Relaxed structures: SnSSe

One point defect at a time was put into SnSSe: Se vacancy (site 2 of 2); S-on-Se antisite (site 2 of 2). The perfect cell has 24 atoms. Its lattice was held, and the atoms relaxed.

A neutral Se vacancy (site 2 of 2) in SnSSe (P3m1), 24-atom cell, relaxed in PBE+D3(BJ) (VASP):
23
Lattice="7.503 0 0 -3.7515 6.4978 0 0 0 11.8636" pbc="T T T"
Sn 1.625 3.103 0.894
Sn 3.757 0.001 1.441
Sn 5.45 3.324 1.698
Sn 3.73 6.304 1.698
Se 1.836 1.075 3.019
Se 3.351 4.099 3.038
Se -0.026 4.299 3.019
Se 5.616 1.074 3.152
S 0.034 2.184 5.985
S 3.783 2.186 6.009
S -1.872 5.415 5.987
S 1.91 5.429 6.009
Sn 1.904 1.095 7.438
Sn 0.026 4.348 7.438
Sn 5.663 1.102 7.457
Sn 3.789 4.352 7.481
S 0.043 0.045 8.91
S 3.772 0.01 8.897
S -1.813 3.261 8.91
S 1.902 3.263 8.919
Se 4.062 2.17 11.654
Se -1.886 5.407 11.742
Se 2.036 5.679 11.654

A neutral S-on-Se antisite (site 2 of 2) in SnSSe (P3m1), 24-atom cell, relaxed in PBE+D3(BJ) (VASP):
{"group": "P3m1", "cell": {"a": 7.503, "c": 11.864}, "sites": [["S", "1a", 0, 0, 0.5031], ["S", "1a", 0, 0, 0.9997], ["S", "1b", "1/3", "2/3", 0.748], ["S", "3d", 0.3323, 0.1661, 0.7486], ["S", "3d", 0.5004, 0.0008, 0.5036], ["Se", "1c", "2/3", "1/3", 0.2585], ["Se", "3d", 0.0012, 0.5006, 0.9861], ["Se", "3d", 0.1665, 0.333, 0.2597], ["Sn", "1b", "1/3", "2/3", 0.1241], ["Sn", "1c", "2/3", "1/3", 0.6271], ["Sn", "3d", 0.1666, 0.3332, 0.6259], ["Sn", "3d", 0.3314, 0.1657, 0.1226]]}
